Crystal record: Ta7Cr6 (R-3m)

The starting structure is a calculated one from the Open Quantum Materials Database.

The geometry is from r2SCAN (our DFT code, 500 eV cutoff) under symmetry constraints. Single-point runs followed with the hybrid HSE06 (our DFT code). Values from PBEsol (our DFT code) and the machine-learned potential MACE-MPA-0 follow a separate relaxation.

Computing times, on virtual CPUs of a shared AMD EPYC server
Method | k-points | One run
r2SCAN (our DFT code) | 7×7×7 | 1.8 min on 1 CPU
r2SCAN (VASP) | 7×7×7 | not given
PBEsol (our DFT code) | 7×7×7 | 64 s on 1 CPU
r2SCAN+rVV10 (our DFT code) | 7×7×7 | 67 s on 1 CPU
HSE06 (our DFT code) | 7×7×7 | 64 s on 16 CPUs
HSEsol (our DFT code) | 7×7×7 | 64 s on 16 CPUs
MACE-MPA-0 | n/a | under 1 s on 1 CPU
One run is the wall time to compute the 13-atom cell from scratch, at fixed geometry with those k-points, plus any analysis of its bands, orbitals and charges, which differs between methods.

The properties listed below are for a state with no moment on Cr. HSE06 tends to make a metal's bands too wide and its moments too large, so a GGA is often nearer to measurement. The density of states is a broadened average over interpolated bands, and can be 20% or more from the value at the Fermi level itself.

Property | r2SCAN | HSE06 | PBEsol | MACE-MPA-0
Formation energy (eV/atom) | 0.083 | n/a | −0.036 | −0.032
Volume per atom (Å³) | 15.14 | n/a | 14.88 | 15.25
Bulk modulus (GPa) | n/a | n/a | 237 | 216
Density of states within 0.4 eV of E_F (states/eV per atom) | 0.76 | 0.53 | 0.86 | n/a
Shear modulus (GPa) | n/a | n/a | 77 | 58
Debye temperature from elasticity (K) | n/a | n/a | 325 | 283
Highest phonon at Γ (cm⁻¹) | n/a | n/a | 331 | 250

It has no band gap in r2SCAN, and the states at the Fermi level are mainly Cr d and Ta d. It has none in HSE06 or HSEsol either.

At 0 K, PBEsol finds no imaginary vibration at the zone centre. In r2SCAN it is unstable against its elements.

The crystal is trigonal, R-3m (No. 166, hexagonal axes), with a = 4.934 Å, c = 28.011 Å. Its sites are Cr 18h (0.3409, 0.1704, 0.0763); Ta 3a (0, 0, 0), 6c (0, 0, 0.1676), 6c (0, 0, 0.3516), 6c (0, 0, 0.4530).